Relaxed structures: SnSiGe2

Films of SnSiGe2 with (11-20) faces were cut to different thicknesses. Hydrogen caps every broken bond. The in-plane lattice was held at the bulk's, and all atoms relaxed.

SnSiGe2 (P3m1), relaxed in PBEsol:
{"group": "P3m1", "cell": {"a": 4.115, "c": 6.792}, "sites": [["Ge", "1a", 0, 0, 0.9331], ["Ge", "1c", "2/3", "1/3", 0.0496], ["Si", "1a", 0, 0, 0.5775], ["Sn", "1c", "2/3", "1/3", 0.4398]]}

The (11-20) surface of SnSiGe2 (P3m1), 4.1 Å film, hydrogen-capped, relaxed in PBEsol:
16
Lattice="6.7921 0 0 0 7.1267 0 0 0 17.8778" pbc="T T F"
H 3.325 6.831 6.484
H 3.31 2.795 6.7
H 6.699 2.942 6.696
H 0.189 6.565 6.731
Si 2.856 3.568 7.909
Sn 3.803 5.952 7.891
Ge 0.463 3.599 7.984
Ge 6.421 5.887 8.009
Ge 0.463 0.036 9.894
Ge 6.421 2.324 9.869
Si 2.856 0.004 9.968
Sn 3.803 2.389 9.987
H 0.189 3.001 11.147
H 3.31 6.358 11.178
H 6.699 6.505 11.182
H 3.325 3.268 11.394

The (11-20) surface of SnSiGe2 (P3m1), 6.2 Å film, hydrogen-capped, relaxed in PBEsol:
20
Lattice="6.7921 0 0 0 7.1267 0 0 0 19.9352" pbc="T T F"
H 3.354 6.849 6.467
H 3.276 2.789 6.659
H 6.668 2.938 6.749
H 0.214 6.556 6.755
Si 2.857 3.565 7.879
Sn 3.808 5.949 7.871
Ge 0.462 3.595 8.027
Ge 6.43 5.899 8.039
Ge 0.463 0.02 9.968
Sn 3.797 2.388 9.968
Ge 6.44 2.353 9.968
Si 2.875 7.114 9.968
Ge 0.462 3.595 11.908
Ge 6.43 5.899 11.896
Si 2.857 3.565 12.056
Sn 3.808 5.949 12.064
H 6.668 2.938 13.186
H 0.214 6.556 13.18
H 3.276 2.789 13.276
H 3.354 6.849 13.468

The (11-20) surface of SnSiGe2 (P3m1), 8.2 Å film, hydrogen-capped, relaxed in PBEsol:
24
Lattice="6.7921 0 0 0 7.1267 0 0 0 21.9926" pbc="T T F"
H 3.383 6.842 6.43
H 3.254 2.784 6.639
H 6.648 2.939 6.781
H 0.235 6.562 6.796
Sn 3.807 5.949 7.847
Si 2.856 3.566 7.864
Ge 0.464 3.596 8.051
Ge 6.426 5.9 8.068
Si 2.873 7.117 9.941
Ge 0.458 0.013 10.007
Sn 3.799 2.387 9.952
Ge 6.447 2.362 10.003
Ge 0.458 3.576 11.986
Ge 6.447 5.926 11.989
Sn 3.799 5.951 12.041
Si 2.873 3.554 12.051
Ge 0.464 0.033 13.942
Ge 6.426 2.336 13.925
Si 2.856 0.002 14.129
Sn 3.807 2.385 14.146
H 0.235 2.999 15.196
H 6.648 6.502 15.211
H 3.254 6.348 15.353
H 3.383 3.279 15.563
